Computed properties of ScB7N8 (Cm)

ScB7N8 was built from AlB7N8 (Cm; itself made from BN by substitution) by replacing Al by Sc.

The geometry is from PBE+D3(BJ) (VASP, 520 eV cutoff) under symmetry constraints. Single-point runs followed with r2SCAN+rVV10 (VASP). Values from the machine-learned potential PET-OMAD-S+D3(BJ) follow a separate relaxation.

Computing times, on virtual CPUs of a shared server
Method | k-points | One run
PBE+D3(BJ) (VASP) | 9×9×3 | 2.4 min on 6 CPUs
r2SCAN+rVV10 (VASP) | 9×9×3 | 8.9 min on 6 CPUs
PET-OMAD-S+D3(BJ) | n/a | under 1 s on 1 CPU
One run is the wall time to compute the 16-atom cell from scratch, at fixed geometry with those k-points, plus any analysis of its bands, orbitals and charges, which differs between methods.

An atom moved by 0.9 Å as the cell relaxed, so its bonds may not be those that it was built with.

The crystal is monoclinic (Cm). Its primitive cell in POSCAR format:
ScB7N8
1.0
0 -2.5691 0
-7.3246 1.2846 0.2629
3.0307 0 -8.109
B N Sc
7 8 1
Direct
0.6322 0.2644 0.749
0.8885 0.777 0.9894
0.4135 0.8271 0.2625
0.5976 0.1952 0.2702
0.8634 0.7269 0.4739
0.0598 0.1195 0.48
0.3723 0.7446 0.7302
0.3938 0.7875 0.0759
0.1074 0.2147 0.654
0.8684 0.7368 0.3072
0.677 0.3539 0.9225
0.3633 0.7266 0.5561
0.1261 0.2522 0.2311
0.8776 0.7552 0.815
0.5338 0.0676 0.3817
0.2253 0.4507 0.1012

Band gap (eV): PBE+D3(BJ) gives 1.07, r2SCAN+rVV10 gives 1.41
Formation energy (eV/atom): PBE+D3(BJ) gives −1.117, PET-OMAD-S+D3(BJ) gives −1.213
Volume per atom (Å³): PBE+D3(BJ) gives 9.41, PET-OMAD-S+D3(BJ) gives 9.20
Bulk modulus (GPa): PET-OMAD-S+D3(BJ) gives 154

In PBE+D3(BJ) the gap is direct; the valence edge is mainly N p and Sc d; the conduction edge is mainly Sc d. The tight-binding model GFN1-xTB disagrees on the band gap, giving 0.48 eV.

At 0 K, PET-OMAD-S+D3(BJ) finds no imaginary vibration in a supercell of 64 atoms.